Relaxed structures: HfZrFe4

One point defect at a time was put into HfZrFe4: Zr vacancy; Hf vacancy. The perfect cell has 24 atoms. Its lattice was held, and the atoms relaxed.

A neutral Zr vacancy in HfZrFe4 (F-43m), 24-atom cell, spin-polarized, relaxed in r2SCAN (VASP):
{"group": "P-43m", "cell": {"a": 7.052}, "sites": [["Fe", "4e", 0.3762, 0.3762, 0.3762], ["Fe", "12i", 0.1267, 0.1267, 0.377], ["Hf", "4e", 0.2284, 0.2284, 0.7716], ["Zr", "3c", 0, 0.5, 0.5]]}

A neutral Zr vacancy in HfZrFe4 (F-43m), 24-atom cell, spin-polarized, relaxed in PBEsol (GPAW):
{"group": "P-43m", "cell": {"a": 6.919}, "sites": [["Fe", "4e", 0.3766, 0.3766, 0.3766], ["Fe", "12i", 0.1274, 0.1274, 0.3782], ["Hf", "4e", 0.2268, 0.2268, 0.7732], ["Zr", "3c", 0, 0.5, 0.5]]}

A neutral Hf vacancy in HfZrFe4 (F-43m), 24-atom cell, spin-polarized, relaxed in r2SCAN (VASP):
{"group": "P-43m", "cell": {"a": 7.052}, "sites": [["Fe", "4e", 0.3762, 0.3762, 0.6238], ["Fe", "12i", 0.1287, 0.1287, 0.6207], ["Hf", "3c", 0, 0.5, 0.5], ["Zr", "4e", 0.2278, 0.2278, 0.2278]]}

A neutral Hf vacancy in HfZrFe4 (F-43m), 24-atom cell, spin-polarized, relaxed in PBEsol (GPAW):
{"group": "P-43m", "cell": {"a": 6.919}, "sites": [["Fe", "4e", 0.3763, 0.3763, 0.6237], ["Fe", "12i", 0.1284, 0.1284, 0.6208], ["Hf", "3c", 0, 0.5, 0.5], ["Zr", "4e", 0.2263, 0.2263, 0.2263]]}
